Relaxed structures: TaMoS3Se

One point defect at a time was put into TaMoS3Se: Se-on-S antisite (site 2 of 3); Mo vacancy. The perfect cell has 24 atoms. Its lattice was held, and the atoms relaxed.

A neutral Se-on-S antisite (site 2 of 3) in TaMoS3Se (P3m1), 24-atom cell, relaxed in PBE+D3(BJ) (GPAW):
{"group": "P3m1", "cell": {"a": 6.518, "c": 12.134}, "sites": [["Mo", "1a", 0, 0, 0.7421], ["Mo", "3d", 0.0002, 0.5001, 0.7416], ["S", "1a", 0, 0, 0.3815], ["S", "1b", "1/3", "2/3", 0.6175], ["S", "3d", 0.0005, 0.5003, 0.1235], ["S", "3d", 0.0013, 0.5006, 0.3853], ["S", "3d", 0.3329, 0.1664, 0.6175], ["Se", "1a", 0, 0, 0.1118], ["Se", "1b", "1/3", "2/3", 0.8814], ["Se", "3d", 0.3343, 0.1671, 0.8811], ["Ta", "1b", "1/3", "2/3", 0.2544], ["Ta", "3d", 0.3391, 0.1695, 0.2547]]}

A neutral Mo vacancy in TaMoS3Se (P3m1), 24-atom cell, relaxed in PBE+D3(BJ) (GPAW):
{"group": "P3m1", "cell": {"a": 6.518, "c": 12.134}, "sites": [["Mo", "3d", 0.5041, 0.0082, 0.7345], ["S", "1a", 0, 0, 0.1232], ["S", "1a", 0, 0, 0.3833], ["S", "1b", "1/3", "2/3", 0.6134], ["S", "3d", 0.0014, 0.5007, 0.1237], ["S", "3d", 0.3224, 0.1612, 0.6231], ["S", "3d", 0.5003, 0.0006, 0.3849], ["Se", "1b", "1/3", "2/3", 0.873], ["Se", "3d", 0.3478, 0.1739, 0.8833], ["Ta", "1b", "1/3", "2/3", 0.255], ["Ta", "3d", 0.3343, 0.1671, 0.2537]]}
